Computed properties of Sr2Rh2Ni (Immm)

The starting structure is a calculated one from the Alexandria database (agm002348757).

How was it computed?
The geometry is from r2SCAN (VASP, 450 eV cutoff) under symmetry constraints. Single-point runs followed with vdW-DF3-opt2 (Quantum ESPRESSO). Values from PBEsol (VASP) and the machine-learned potential PET-OMat-S follow a separate relaxation.

Computing times, on virtual CPUs of a shared Intel Xeon server
Method | k-points | One run
r2SCAN (VASP) | 11×11×11 | not given
r2SCAN (GPAW) | 11×11×11 | 11 min on 8 CPUs
PBEsol (VASP) | 11×11×11 | not given
vdW-DF3-opt2 (Quantum ESPRESSO) | 11×11×11 | not given
LAK (VASP) | 11×11×11 | not given
PET-OMat-S | n/a | under 1 s on 1 CPU
One run is the wall time to compute the 5-atom cell from scratch, at fixed geometry with those k-points, plus any analysis of its bands, orbitals and charges, which differs between methods.

The properties listed below are for a state with no moment on Ni. vdW-DF3-opt2 is a nonlocal van der Waals functional of the third generation, whose exchange and kernel were fitted together to molecular dimers. The density of states is a broadened average over interpolated bands, and can be 20% or more from the value at the Fermi level itself.

Where are the atoms?
The crystal is orthorhombic (Immm). Its primitive cell in fractional coordinates:
a, b, c = 5.846, 5.846, 5.846 Å; α, β, γ = 135.75°, 127.66°, 70.9°
Ni 0 0.5 0.5
Sr 0.3057 0.3057 0
Sr 0.6943 0.6943 0
Rh 0.2508 0 0.2508
Rh 0.7492 0 0.7492

What is known of its stability?
At 0 K, PET-OMat-S finds no imaginary vibration in a supercell of 40 atoms.

What does the calculation predict?
Method | Formation energy (eV/atom) | Volume per atom (Å³) | Bulk modulus (GPa) | Density of states at E_F (states/eV per atom)
r2SCAN | −0.176 | 21.62 | n/a | 0.84
PBEsol | −0.119 | 21.02 | n/a | 0.93
PET-OMat-S | −0.163 | 22.02 | 66 | n/a
vdW-DF3-opt2 | n/a | n/a | n/a | 0.95

It has no band gap in r2SCAN, and the states at the Fermi level are mainly Rh d and Ni d.